Crystal record: Ru2As2TeSe (P-1)

This crystal was modelled from FeAsTe (P21/c) by replacing 50% of the Te by Se in an ordered pattern, then replacing Fe by Ru.

VASP relaxed the cell in HSE06, with PBE PAW potentials (As, Se, Ru_pv, Te_GW), a 450 eV cutoff, Gaussian smearing of 0.02 eV, 25% exact exchange screened at 0.2 1/Å, and energies, forces and stresses corrected to twice the k-points along each axis by r2SCAN's change. A copy was also relaxed with r2SCAN (VASP) and the machine-learned potential PET-OMat-S.

Computing times, on virtual CPUs of a shared Intel Xeon server
Method | k-points | One run
HSE06 (VASP) | 3×3×3 | 22 min on 16 CPUs
r2SCAN (VASP) | 5×5×5 | 4.4 min on 4 CPUs
r2SCAN+rVV10 (VASP) | 5×5×5 | 10 min on 2 CPUs
MS-B86bl (VASP) | 5×5×5 | 8.8 min on 2 CPUs
revM11 (VASP) | 3×3×3 | 23 min on 16 CPUs
PET-OMat-S | n/a | under 1 s on 1 CPU
One run is the wall time to compute the 12-atom cell from scratch, at fixed geometry with those k-points, plus any analysis of its bands, orbitals and charges, which differs between methods. Semilocal runs correct the energies, forces and stresses of HSE06 (VASP) for a coarse k-mesh, and a single run's time leaves them out.

Spin-orbit coupling is left out of the properties listed below, though the crystal holds Te. The HSE06 k-mesh is coarse, which can put its gap about 0.05 eV off.

Property | HSE06 | r2SCAN | PET-OMat-S
Band gap (eV) | 1.57 | 0.92 | n/a
Formation energy (eV/atom) | −0.634 | −0.499 | −0.395
Volume per atom (Å³) | 18.45 | 18.93 | 19.26
Bulk modulus (GPa) | n/a | n/a | 124
Harmonic-mean electron mass (m_e) | n/a | 0.829 | n/a

In HSE06 the gap is indirect. revM11 typically makes a semiconductor's gap 4.3 eV too wide. The hybrid revM11 in the program VASP disagrees on the band gap, giving 6.16 eV.

At 0 K, PET-OMat-S finds no imaginary vibration at the zone centre.

data_Ru2As2TeSe
_symmetry_space_group_name_H-M 'P-1'
_symmetry_Int_Tables_number 2
_cell_length_a 6.185
_cell_length_b 6.21
_cell_length_c 6.267
_cell_angle_alpha 66.9
_cell_angle_beta 89.16
_cell_angle_gamma 89.13
loop_
_atom_site_label
_atom_site_fract_x
_atom_site_fract_y
_atom_site_fract_z
Ru1 0.4926 0.2225 0.2892
Ru2 0.0046 0.2172 0.7966
As1 0.3618 0.1506 0.6748
As2 0.1436 0.15 0.1703
Te1 0.125 0.6555 0.6331
Se1 0.3805 0.6589 0.1328